Relaxed structures: Mg2CdSnO4

Hydrostatic pressure was applied to Mg2CdSnO4. The atoms and the lattice relaxed at each pressure.

Mg2CdSnO4 (Pm), at 2 GPa, relaxed in rev-vdW-DF2 (VASP):
{"group": "Pm", "cell": {"a": 3.455, "b": 4.03, "c": 7.364, "beta": 98.48}, "sites": [["Cd", "1a", 0.3016, 0, 0.2205], ["Mg", "1a", 0.2781, 0, 0.7927], ["Mg", "1b", 0.7991, 0.5, 0.9684], ["O", "1a", 0.1084, 0, 0.5042], ["O", "1a", 0.8355, 0, 0.957], ["O", "1b", 0.2617, 0.5, 0.8182], ["O", "1b", 0.6174, 0.5, 0.2196], ["Sn", "1b", 0.7982, 0.5, 0.5192]]}

Mg2CdSnO4 (Pm), at 2 GPa, relaxed in PBEsol+D3 (SIESTA) (doubtful: it relaxed to a cell whose proportions differ from the given one's by over 8%):
{"group": "Pm", "cell": {"a": 3.248, "b": 4.2, "c": 7.316, "beta": 102.54}, "sites": [["Cd", "1a", 0.9003, 0, 0.2449], ["Mg", "1a", 0.5041, 0, 0.7978], ["Mg", "1b", 0.1128, 0.5, 0.9912], ["O", "1a", 0.0894, 0, 0.9619], ["O", "1a", 0.45, 0, 0.5012], ["O", "1b", 0.5233, 0.5, 0.7944], ["O", "1b", 0.6802, 0.5, 0.1842], ["Sn", "1b", 0.7401, 0.5, 0.5243]]}

Mg2CdSnO4 (Pm), at 4 GPa, relaxed in rev-vdW-DF2 (VASP) (doubtful: the cells may differ in a second way, such as a distortion that only some of them made, so their differences needn't come from the stated change):
{"group": "Pm", "cell": {"a": 3.261, "b": 4.229, "c": 7.159, "beta": 92.14}, "sites": [["Cd", "1a", 0.4286, 0, 0.2349], ["Mg", "1a", 0.2795, 0, 0.8023], ["Mg", "1b", 0.7876, 0.5, 0.9876], ["O", "1a", 0.2123, 0, 0.5248], ["O", "1a", 0.7871, 0, 0.9653], ["O", "1b", 0.2553, 0.5, 0.7926], ["O", "1b", 0.2734, 0.5, 0.1814], ["Sn", "1b", 0.9762, 0.5, 0.5112]]}

Mg2CdSnO4 (Pm), at 4 GPa, relaxed in PBEsol+D3 (SIESTA) (doubtful: the cells may differ in a second way, such as a distortion that only some of them made, so their differences needn't come from the stated change):
{"group": "Pm", "cell": {"a": 3.231, "b": 4.309, "c": 6.893, "beta": 91.79}, "sites": [["Cd", "1a", 0.4757, 0, 0.2444], ["Mg", "1a", 0.2946, 0, 0.796], ["Mg", "1b", 0.7993, 0.5, 0.9881], ["O", "1a", 0.1306, 0, 0.5131], ["O", "1a", 0.8015, 0, 0.9678], ["O", "1b", 0.2716, 0.5, 0.1961], ["O", "1b", 0.2775, 0.5, 0.7917], ["Sn", "1b", 0.9493, 0.5, 0.5028]]}
